Computed properties of YAgCuPb (F-43m)

This crystal was derived from YAgCuIn (F-43m) by replacing In by Pb.

We optimised the atoms and lattice with plane-wave PBEsol in VASP, keeping the symmetry. We then ran the hybrid HSE06 (VASP) on the result. For comparison we relaxed it with the machine-learned potential PET-OMat-S and r2SCAN (VASP).

Computing times, on virtual CPUs of a shared Intel Xeon server
Method | k-points | One run
PBEsol (VASP) | 10×10×10 | 59 s on 1 CPU
r2SCAN (VASP) | 10×10×10 | 2.5 min on 2 CPUs
HSE06 (VASP) | 8×8×8 | 6.1 min on 16 CPUs
PET-OMat-S | n/a | under 1 s on 1 CPU
One run is the wall time to compute the 4-atom cell from scratch, at fixed geometry with those k-points, plus any analysis of its bands, orbitals and charges, which differs between methods. HSE06 (VASP) takes its exact exchange from every second k-point along each axis.

The Fermi velocity is from interpolated bands, which at times puts it 10 to 20% too low. HSE06 tends to make a metal's bands too wide and its moments too large, so a GGA is often nearer to measurement. The density of states is a broadened average over interpolated bands, and can be 20% or more from the value at the Fermi level itself.

data_YAgCuPb
_symmetry_space_group_name_H-M 'F-43m'
_symmetry_Int_Tables_number 216
_cell_length_a 6.854
_cell_length_b 6.854
_cell_length_c 6.854
_cell_angle_alpha 90
_cell_angle_beta 90
_cell_angle_gamma 90
loop_
_atom_site_label
_atom_site_fract_x
_atom_site_fract_y
_atom_site_fract_z
Cu1 0.25 0.25 0.25
Y1 0 0 0
Ag1 0.25 0.25 0.75
Pb1 0 0 0.5

Property | Method and value
Formation energy (eV/atom) | PBEsol gives −0.226, PET-OMat-S gives −0.221, r2SCAN gives −0.223
Volume per atom (Å³) | PBEsol gives 20.13, PET-OMat-S gives 21.29, r2SCAN gives 20.75
Bulk modulus (GPa) | PBEsol gives 81, PET-OMat-S gives 70, r2SCAN gives 77
Density of states at E_F (states/eV per atom) | PBEsol gives 0.34, HSE06 gives 0.25, r2SCAN gives 0.33
Shear modulus (GPa) | PBEsol gives 19, PET-OMat-S gives 16, r2SCAN gives 16
Highest phonon at Γ (cm⁻¹) | PBEsol gives 154, PET-OMat-S gives 144, r2SCAN gives 151
Mean Fermi velocity (10⁵ m/s) | PBEsol gives 8.5, HSE06 gives 10.5, r2SCAN gives 8.8

It has no band gap in PBEsol. It has none in HSE06 either.

At 0 K, PBEsol finds no imaginary vibration at the zone centre.